Relaxed structures: Li2CdSb

Films of Li2CdSb with (110) faces were cut to different thicknesses. Each has the bulk's composition, and bare surfaces. The in-plane lattice was held at the bulk's, and all atoms relaxed.

Li2CdSb (Fm-3m), relaxed in r2SCAN (VASP):
{"group": "Fm-3m", "cell": {"a": 6.773}, "sites": [["Cd", "4a", 0, 0, 0], ["Li", "8c", 0.25, 0.25, 0.25], ["Sb", "4b", 0, 0, 0.5]]}

Li2CdSb (Fm-3m), relaxed in LDA (SIESTA):
{"group": "Fm-3m", "cell": {"a": 6.596}, "sites": [["Cd", "4a", 0, 0, 0], ["Li", "8c", 0.25, 0.25, 0.25], ["Sb", "4b", 0, 0, 0.5]]}

The (110) surface of Li2CdSb (Fm-3m), 4.7 Å film, relaxed in r2SCAN (VASP):
8
Lattice="4.789 0 0 0 6.7727 0 0 0 15.3684" pbc="T T F"
Li 0 1.621 6.291
Li 0 5.151 6.291
Sb 2.395 0 6.634
Cd 2.395 3.386 6.617
Sb 0 3.386 8.734
Cd 0 0 8.752
Li 2.395 1.765 9.078
Li 2.395 5.008 9.078

The (110) surface of Li2CdSb (Fm-3m), 4.7 Å film, relaxed in PBEsol (VASP):
8
Lattice="4.737 0 0 0 6.6992 0 0 0 15.3684" pbc="T T F"
Li 0 1.617 6.282
Li 0 5.082 6.282
Sb 2.369 0 6.637
Cd 2.369 3.35 6.658
Cd 0 0 8.71
Sb 0 3.35 8.731
Li 2.369 1.733 9.087
Li 2.369 4.966 9.087

The (110) surface of Li2CdSb (Fm-3m), 4.7 Å film, relaxed in LDA (SIESTA):
8
Lattice="4.6642 0 0 0 6.5961 0 0 0 15.3684" pbc="T T F"
Li 0 1.624 6.308
Li 0 4.972 6.308
Sb 2.332 0 6.618
Cd 2.332 3.298 6.677
Cd 0 0 8.692
Sb 0 3.298 8.75
Li 2.332 1.674 9.061
Li 2.332 4.922 9.061

The (110) surface of Li2CdSb (Fm-3m), 7.1 Å film, relaxed in r2SCAN (VASP):
12
Lattice="4.789 0 0 0 6.7727 0 0 0 17.7368" pbc="T T F"
Li 0 1.562 6.411
Li 0 5.21 6.411
Sb 2.395 0 6.462
Cd 2.395 3.386 6.546
Cd 0 0 8.868
Li 2.395 1.622 8.868
Sb 0 3.386 8.868
Li 2.395 5.151 8.868
Cd 2.395 3.386 11.19
Sb 2.395 0 11.275
Li 0 1.562 11.326
Li 0 5.21 11.326

The (110) surface of Li2CdSb (Fm-3m), 7.1 Å film, relaxed in PBEsol (VASP):
12
Lattice="4.737 0 0 0 6.6992 0 0 0 17.7368" pbc="T T F"
Li 0 1.559 6.429
Li 0 5.14 6.429
Sb 2.369 0 6.465
Cd 2.369 3.35 6.605
Cd 0 0 8.868
Li 2.369 1.582 8.868
Sb 0 3.35 8.868
Li 2.369 5.117 8.868
Cd 2.369 3.35 11.131
Sb 2.369 0 11.272
Li 0 1.559 11.308
Li 0 5.14 11.308

The (110) surface of Li2CdSb (Fm-3m), 7.1 Å film, relaxed in LDA (SIESTA):
12
Lattice="4.6642 0 0 0 6.5961 0 0 0 17.7368" pbc="T T F"
Sb 2.332 0 6.501
Li 0 1.562 6.474
Li 0 5.035 6.474
Cd 2.332 3.298 6.636
Cd 0 0 8.868
Li 2.332 1.561 8.868
Sb 0 3.298 8.868
Li 2.332 5.035 8.868
Cd 2.332 3.298 11.1
Sb 2.332 0 11.236
Li 0 1.562 11.263
Li 0 5.035 11.263

The (110) surface of Li2CdSb (Fm-3m), 9.5 Å film, relaxed in r2SCAN (VASP):
16
Lattice="4.789 0 0 0 6.7727 0 0 0 20.1051" pbc="T T F"
Li 0 1.636 6.171
Li 0 5.137 6.171
Cd 2.395 3.386 6.547
Sb 2.395 0 6.55
Cd 0 0 8.609
Sb 0 3.386 8.675
Li 2.395 1.692 9.046
Li 2.395 5.08 9.046
Li 0 1.694 11.059
Li 0 5.079 11.059
Sb 2.395 0 11.43
Cd 2.395 3.386 11.496
Cd 0 0 13.558
Sb 0 3.386 13.555
Li 2.395 1.751 13.934
Li 2.395 5.022 13.934

The (110) surface of Li2CdSb (Fm-3m), 9.5 Å film, relaxed in PBEsol (VASP):
16
Lattice="4.737 0 0 0 6.6992 0 0 0 20.1051" pbc="T T F"
Li 0 1.613 6.229
Li 0 5.086 6.229
Sb 2.369 0 6.566
Cd 2.369 3.35 6.612
Cd 0 0 8.658
Sb 0 3.35 8.695
Li 2.369 1.667 9.033
Li 2.369 5.032 9.033
Li 0 1.682 11.072
Li 0 5.017 11.072
Sb 2.369 0 11.41
Cd 2.369 3.35 11.447
Cd 0 0 13.493
Sb 0 3.35 13.539
Li 2.369 1.736 13.876
Li 2.369 4.963 13.876

The (110) surface of Li2CdSb (Fm-3m), 9.5 Å film, relaxed in LDA (SIESTA):
16
Lattice="4.6642 0 0 0 6.5961 0 0 0 20.1051" pbc="T T F"
Li 0 1.606 6.325
Li 0 4.99 6.325
Sb 2.332 0 6.617
Cd 2.332 3.298 6.655
Cd 0 0 8.728
Sb 0 3.298 8.764
Li 2.332 1.646 9.022
Li 2.332 4.95 9.022
Li 0 1.652 11.083
Li 0 4.944 11.083
Sb 2.332 0 11.342
Cd 2.332 3.298 11.377
Cd 0 0 13.45
Sb 0 3.298 13.488
Li 2.332 1.692 13.78
Li 2.332 4.904 13.78
